Crystal record: GaB3N2As2 (Cm)

GaB3N2As2 was derived from AlB3N2P2 (Cm; itself made from BN by substitution) by replacing Al by Ga, then replacing P by As.

The geometry is from PBE+D3(BJ) (VASP, 520 eV cutoff) under symmetry constraints.

Computing times, on virtual CPUs of a shared server
Method | k-points | One run
PBE+D3(BJ) (VASP) | 13×7×13 | 4.5 min on 2 CPUs
r2SCAN+D3(BJ) (VASP) | 13×7×13 | 4.1 min on 6 CPUs
One run is the wall time to compute the 8-atom cell from scratch, at fixed geometry with those k-points, plus any analysis of its bands, orbitals and charges, which differs between methods.

A machine-learned potential finds that this structure, once disturbed, distorts and gains at least 77 meV per atom. The density of states is a broadened average over interpolated bands, and can be 20% or more from the value at the Fermi level itself.

The crystal is monoclinic, Cm (No. 8), with a = 15.957 Å, b = 2.577 Å, c = 5.293 Å, β = 108.1°. Its sites are B 2a (0.0506, 0, 0.081), 2a (0.5118, 0, 0.645), 2a (0.2442, 0, 0.855); N 2a (0.7231, 0, 0.938), 2a (0.0237, 0, 0.783); Ga 2a (0.6745, 0, 0.232); As 2a (0.4625, 0, 0.229), 2a (0.3094, 0, 0.572).

Method | Formation energy (eV/atom) | Volume per atom (Å³) | Density of states at E_F (states/eV per atom)
PBE+D3(BJ) | −0.176 | 12.92 | 0.14

It has no band gap in PBE+D3(BJ).